Relaxed structures: RbBr

The crystal structure of RbBr was changed from rocksalt to zinc blende, CsCl type or wurtzite. The composition was held, and the atoms and the lattice relaxed within each structure's symmetry.

RbBr (F-43m), relaxed in PBEsol (VASP):
{"group": "F-43m", "cell": {"a": 7.645}, "sites": [["Br", "4d", 0.25, 0.25, 0.75], ["Rb", "4a", 0, 0, 0]]}

RbBr (P63/mmc), relaxed in PBEsol (VASP):
{"group": "P6_3/mmc", "cell": {"a": 5.82, "c": 6.793}, "sites": [["Br", "2c", "1/3", "2/3", 0.25], ["Rb", "2d", "1/3", "2/3", 0.75]]}
